Relaxed structures: Ti3Pd5

In Ti3Pd5, every Pd atom was replaced by Zn or Ag. Each began in the structure of Ti3Pd5, and the atoms and the lattice relaxed within its symmetry.

Ti3Ag5 (P4/mmm), held on the lattice of Ti3Pd5, spin-polarized, relaxed in PBEsol (VASP):
{"group": "P4/mmm", "cell": {"a": 3.257, "c": 11.331}, "sites": [["Ag", "1a", 0, 0, 0], ["Ag", "2g", 0, 0, 0.2514], ["Ag", "2h", 0.5, 0.5, 0.3767], ["Ti", "1b", 0, 0, 0.5], ["Ti", "2h", 0.5, 0.5, 0.1275]]}
